Relaxed structures: In4NP2As

One point defect at a time was put into In4NP2As: As-on-N antisite; In vacancy (site 1 of 4). The perfect cell has 32 atoms. Its lattice was held, and the atoms relaxed.

A neutral As-on-N antisite in In4NP2As (Pm), 32-atom cell, relaxed in r2SCAN:
32
Lattice="-4.7025 0 -6.6253 -2.334 -8.0955 6.613 -2.334 8.0955 6.613" pbc="T T T"
In -5.868 -2.018 -3.277
In -5.868 2.018 -3.277
In -2.411 0 -3.219
P -3.55 -2.076 -2.387
P -3.55 2.076 -2.387
In -6.739 -4.095 0.044
In -6.793 0 0.042
In -0.047 0 0.006
In -6.739 4.095 0.044
In -3.82 -1.997 0.171
In -3.82 1.997 0.171
N -4.672 -4.01 0.812
As -1.284 -2.084 0.811
N -4.723 0 0.846
As -1.284 2.084 0.811
N -4.672 4.01 0.812
In -4.678 -4.099 3.038
In -4.678 4.099 3.038
In -4.698 0 3.086
In -8.192 -2.036 3.332
In -8.192 2.036 3.332
P -5.804 -2.077 4.043
P -5.804 2.077 4.043
P -2.372 -4.055 4.149
P -2.375 0 4.147
P -2.372 4.055 4.149
In -5.896 -2.341 6.592
In -5.896 2.341 6.592
As -3.427 -2.072 7.41
As -6.955 0 7.404
As -3.427 2.072 7.41
P -4.686 0 10.746

A neutral As-on-N antisite in In4NP2As (Pm), 32-atom cell, relaxed in PBEsol:
32
Lattice="-4.7107 0 -6.591 -2.3205 -8.0481 6.5662 -2.3205 8.0481 6.5662" pbc="T T T"
In -5.865 -2.006 -3.27
In -5.865 2.006 -3.27
In -2.413 0 -3.198
P -3.555 -2.066 -2.379
P -3.555 2.066 -2.379
In -6.722 -4.069 0.036
In -6.78 0 0.033
In -0.044 0 0.013
In -6.722 4.069 0.036
In -3.821 -1.981 0.165
In -3.821 1.981 0.165
N -4.664 -3.985 0.798
As -1.289 -2.08 0.793
N -4.718 0 0.833
As -1.289 2.08 0.793
N -4.664 3.985 0.798
In -4.664 -4.075 3.012
In -4.664 4.075 3.012
In -4.686 0 3.062
In -8.181 -2.027 3.301
In -8.181 2.027 3.301
P -5.798 -2.064 4.004
P -5.798 2.064 4.004
P -2.369 -4.026 4.121
P -2.37 0 4.116
P -2.369 4.026 4.121
In -5.876 -2.332 6.536
In -5.876 2.332 6.536
As -6.934 0 7.338
As -3.416 -2.06 7.353
As -3.416 2.06 7.353
P -4.67 0 10.669

A neutral In vacancy (site 1 of 4) in In4NP2As (Pm), 32-atom cell, relaxed in r2SCAN (doubtful: the result may have an error that comes from the set-up or the analysis):
31
Lattice="-4.7025 0 -6.6253 -2.334 -8.0955 6.613 -2.334 8.0955 6.613" pbc="T T T"
P -3.584 -2.012 -2.504
P -3.584 2.012 -2.504
In -6.683 -4.206 0.017
In -6.683 4.206 0.017
In -3.753 -1.968 0.118
In -6.821 0 0.075
In -3.753 1.968 0.118
As -1.131 -1.375 0.589
As -1.131 1.375 0.589
N -4.652 -4.096 0.839
N -4.765 0 0.839
N -4.652 4.096 0.839
In -4.756 -4.063 3.078
In -4.771 0 3.081
In -4.756 4.063 3.078
In -1.206 -1.97 3.188
In -1.206 1.97 3.188
P -2.383 -4.033 4.096
P -2.383 4.033 4.096
P -5.87 -2.028 4.169
P -2.429 0 4.152
P -5.87 2.028 4.169
In -6.027 -1.928 6.78
In -6.027 1.928 6.78
As -3.457 -2.164 7.471
As -3.457 2.164 7.471
N -6.65 0 7.577
In -7.027 0 9.677
In -3.56 -1.927 10.054
In -3.56 1.927 10.054
P -4.834 0 11.002

A neutral In vacancy (site 1 of 4) in In4NP2As (Pm), 32-atom cell, relaxed in PBEsol (doubtful: the result may have an error that comes from the set-up or the analysis):
31
Lattice="-4.7107 0 -6.591 -2.3205 -8.0481 6.5662 -2.3205 8.0481 6.5662" pbc="T T T"
P -3.601 -2.006 -2.505
P -3.601 2.006 -2.505
In -6.688 -4.188 0.041
In -6.789 0 0.036
In -6.688 4.188 0.041
In -3.74 -1.976 0.112
In -3.74 1.976 0.112
As -1.091 -1.38 0.492
As -1.091 1.38 0.492
N -4.637 -4.064 0.826
N -4.741 0 0.813
N -4.637 4.064 0.826
In -4.766 0 3.043
In -4.744 -4.033 3.055
In -1.196 -1.976 3.108
In -1.196 1.976 3.108
In -4.744 4.033 3.055
P -2.384 -3.997 4.082
P -5.873 -2.011 4.137
P -2.412 0 4.075
P -5.873 2.011 4.137
P -2.384 3.997 4.082
In -6.006 -1.927 6.735
In -6.006 1.927 6.735
As -3.439 -2.129 7.437
As -3.439 2.129 7.437
N -6.616 0 7.532
In -7.01 0 9.619
In -3.565 -1.9 10.022
In -3.565 1.9 10.022
P -4.864 0 11.036
